Relaxed structures: CaTiO3

In CaTiO3, every Ti atom was replaced by Zr or Sn. Each began in the structure of CaTiO3, and the atoms and the lattice relaxed within its symmetry.

CaTiO3 (Pm-3m), unstable to distortion according to a learned potential, relaxed in PBE (our DFT code):
{"group": "Pm-3m", "cell": {"a": 3.882}, "sites": [["Ca", "1b", 0.5, 0.5, 0.5], ["O", "3d", 0, 0, 0.5], ["Ti", "1a", 0, 0, 0]]}

CaZrO3 (Pm-3m), unstable to distortion according to a learned potential, relaxed in PBE (our DFT code):
{"group": "Pm-3m", "cell": {"a": 4.136}, "sites": [["Ca", "1b", 0.5, 0.5, 0.5], ["O", "3d", 0, 0, 0.5], ["Zr", "1a", 0, 0, 0]]}

CaZrO3 (Pm-3m), unstable to distortion according to a learned potential, relaxed in WC (GPAW):
{"group": "Pm-3m", "cell": {"a": 4.091}, "sites": [["Ca", "1b", 0.5, 0.5, 0.5], ["O", "3d", 0, 0, 0.5], ["Zr", "1a", 0, 0, 0]]}

CaSnO3 (Pm-3m), unstable to distortion according to a learned potential, relaxed in PBE (our DFT code):
{"group": "Pm-3m", "cell": {"a": 4.062}, "sites": [["Ca", "1b", 0.5, 0.5, 0.5], ["O", "3d", 0, 0, 0.5], ["Sn", "1a", 0, 0, 0]]}

CaZrO3 (Pm-3m), held on the lattice of CaTiO3, relaxed in PBE (our DFT code):
{"group": "Pm-3m", "cell": {"a": 3.882}, "sites": [["Ca", "1b", 0.5, 0.5, 0.5], ["O", "3d", 0, 0, 0.5], ["Zr", "1a", 0, 0, 0]]}

CaZrO3 (Pm-3m), held on the lattice of CaTiO3, relaxed in WC (GPAW):
{"group": "Pm-3m", "cell": {"a": 3.849}, "sites": [["Ca", "1b", 0.5, 0.5, 0.5], ["O", "3d", 0, 0, 0.5], ["Zr", "1a", 0, 0, 0]]}
